Relaxed structures: Mn2Mo3Pt2Ni3

Biaxial strain was applied to Mn2Mo3Pt2Ni3 in the (110) plane. Positive strain is tensile. Indices refer to the conventional cell of the ordered crystal (P4/mmm). The atoms and the rest of the lattice relaxed, so that the only stress is the imposed one.

Mn2Mo3Pt2Ni3 (P4/mmm), -2% biaxial strain in the (110) plane, spin-polarized, relaxed in PBEsol:
{"group": "Cmmm", "cell": {"a": 3.711, "b": 3.872, "c": 18.073}, "sites": [["Mn", "4k", 0, 0, 0.1874], ["Mo", "2a", 0, 0, 0], ["Mo", "4k", 0, 0, 0.4024], ["Ni", "2c", 0, 0.5, 0.5], ["Ni", "4l", 0, 0.5, 0.0984], ["Pt", "4l", 0, 0.5, 0.292]]}

Mn2Mo3Pt2Ni3 (P4/mmm), -2% biaxial strain in the (110) plane, spin-polarized, relaxed in r2SCAN (doubtful):
{"group": "Cmmm", "cell": {"a": 3.75, "b": 3.915, "c": 18.276}, "sites": [["Mn", "4k", 0, 0, 0.1887], ["Mo", "2a", 0, 0, 0], ["Mo", "4k", 0, 0, 0.4037], ["Ni", "2c", 0, 0.5, 0.5], ["Ni", "4l", 0, 0.5, 0.0977], ["Pt", "4l", 0, 0.5, 0.2946]]}

Mn2Mo3Pt2Ni3 (P4/mmm), -1% biaxial strain in the (110) plane, spin-polarized, relaxed in PBEsol:
{"group": "Cmmm", "cell": {"a": 3.748, "b": 3.829, "c": 18.257}, "sites": [["Mn", "4k", 0, 0, 0.1878], ["Mo", "2a", 0, 0, 0], ["Mo", "4k", 0, 0, 0.4024], ["Ni", "2c", 0, 0.5, 0.5], ["Ni", "4l", 0, 0.5, 0.0983], ["Pt", "4l", 0, 0.5, 0.2926]]}

Mn2Mo3Pt2Ni3 (P4/mmm), -1% biaxial strain in the (110) plane, spin-polarized, relaxed in r2SCAN (doubtful):
{"group": "Cmmm", "cell": {"a": 3.788, "b": 3.87, "c": 18.463}, "sites": [["Mn", "4k", 0, 0, 0.1891], ["Mo", "2a", 0, 0, 0], ["Mo", "4k", 0, 0, 0.4037], ["Ni", "2c", 0, 0.5, 0.5], ["Ni", "4l", 0, 0.5, 0.0976], ["Pt", "4l", 0, 0.5, 0.2951]]}

Mn2Mo3Pt2Ni3 (P4/mmm), +1% biaxial strain in the (110) plane, spin-polarized, relaxed in PBEsol:
{"group": "Cmmm", "cell": {"a": 3.744, "b": 3.824, "c": 18.626}, "sites": [["Mn", "4k", 0, 0, 0.1887], ["Mo", "2a", 0, 0, 0], ["Mo", "4k", 0, 0, 0.4025], ["Ni", "2c", 0, 0.5, 0.5], ["Ni", "4l", 0, 0.5, 0.0982], ["Pt", "4l", 0, 0.5, 0.2936]]}

Mn2Mo3Pt2Ni3 (P4/mmm), +2% biaxial strain in the (110) plane, spin-polarized, relaxed in PBEsol:
{"group": "Cmmm", "cell": {"a": 3.701, "b": 3.862, "c": 18.811}, "sites": [["Mn", "4k", 0, 0, 0.189], ["Mo", "2a", 0, 0, 0], ["Mo", "4k", 0, 0, 0.4025], ["Ni", "2c", 0, 0.5, 0.5], ["Ni", "4l", 0, 0.5, 0.0982], ["Pt", "4l", 0, 0.5, 0.2941]]}

Mn2Mo3Pt2Ni3 (P4/mmm), +2% biaxial strain in the (110) plane, spin-polarized, relaxed in r2SCAN (doubtful):
{"group": "Cmmm", "cell": {"a": 3.739, "b": 3.903, "c": 19.022}, "sites": [["Mn", "4k", 0, 0, 0.1896], ["Mo", "2a", 0, 0, 0], ["Mo", "4k", 0, 0, 0.4031], ["Ni", "2c", 0, 0.5, 0.5], ["Ni", "4l", 0, 0.5, 0.097], ["Pt", "4l", 0, 0.5, 0.2961]]}

Mn2Mo3Pt2Ni3 (P4/mmm), +2% biaxial strain in the (110) plane, other dimensions held, spin-polarized, relaxed in PBEsol:
{"group": "Cmmm", "cell": {"a": 3.786, "b": 3.862, "c": 18.811}, "sites": [["Mn", "4k", 0, 0, 0.1894], ["Mo", "2a", 0, 0, 0], ["Mo", "4k", 0, 0, 0.4027], ["Ni", "2c", 0, 0.5, 0.5], ["Ni", "4l", 0, 0.5, 0.0979], ["Pt", "4l", 0, 0.5, 0.2948]]}

Mn2Mo3Pt2Ni3 (P4/mmm), +2% biaxial strain in the (110) plane, other dimensions held, spin-polarized, relaxed in r2SCAN (doubtful):
{"group": "Cmmm", "cell": {"a": 3.826, "b": 3.903, "c": 19.022}, "sites": [["Mn", "4k", 0, 0, 0.19], ["Mo", "2a", 0, 0, 0], ["Mo", "4k", 0, 0, 0.4032], ["Ni", "2c", 0, 0.5, 0.5], ["Ni", "4l", 0, 0.5, 0.0966], ["Pt", "4l", 0, 0.5, 0.297]]}
